Relaxed structures: Co2AlBi

Films of Co2AlBi with (001) faces were cut to different thicknesses. Each has the bulk's composition, and bare surfaces. The in-plane lattice was held at the bulk's, and all atoms relaxed.

The (001) surface of Co2AlBi (P21), 5.0 Å film, relaxed in PBE (VASP):
8
Lattice="4.902 0 0 0 4.9641 0 0 0 16.9741" pbc="T T F"
Bi 1.675 4.362 6.241
Co 1.078 1.875 6.975
Al 4.204 3.023 8.046
Co 2.933 0.668 8.224
Co 1.895 3.151 8.75
Al 0.624 0.541 8.928
Co 3.751 4.358 9.999
Bi 3.153 1.88 10.733

The (001) surface of Co2AlBi (P21), 10.0 Å film, relaxed in PBE (VASP):
16
Lattice="4.902 0 0 0 4.9641 0 0 0 21.961" pbc="T T F"
Bi 2.105 4.564 5.864
Co 1.827 2.205 7.012
Al 4.315 2.924 7.564
Co 3.234 0.492 8.024
Al 0.741 0.561 8.352
Co 2.021 3.495 8.871
Co 4.35 4.02 9.692
Bi 3.405 1.596 10.456
Bi 1.35 4.078 11.505
Co 0.405 1.538 12.269
Co 2.733 1.013 13.09
Al 4.013 3.043 13.609
Co 1.521 2.974 13.937
Al 0.439 0.442 14.397
Co 2.927 4.687 14.949
Bi 2.649 2.082 16.097

The (001) surface of Co2AlBi (P21), 15.0 Å film, relaxed in PBE (VASP):
24
Lattice="4.902 0 0 0 4.9641 0 0 0 26.9478" pbc="T T F"
Bi 2.256 4.492 5.788
Co 2.039 2.113 6.898
Al 4.495 2.876 7.489
Co 3.45 0.385 7.932
Al 0.938 0.522 8.268
Co 2.154 3.42 8.795
Co 4.555 3.96 9.638
Bi 3.575 1.604 10.316
Bi 1.597 4.312 11.349
Co 0.739 1.95 11.821
Co 2.996 0.852 13.007
Al 4.069 3.299 13.073
Al 0.611 0.817 13.875
Co 1.685 3.334 13.94
Co 3.941 4.432 15.126
Bi 3.083 1.83 15.599
Bi 1.105 4.086 16.632
Co 0.125 1.478 17.31
Co 2.526 0.938 18.153
Al 3.742 3.004 18.68
Co 1.23 2.867 19.016
Al 0.186 0.394 19.459
Co 2.642 4.595 20.05
Bi 2.424 2.01 21.159
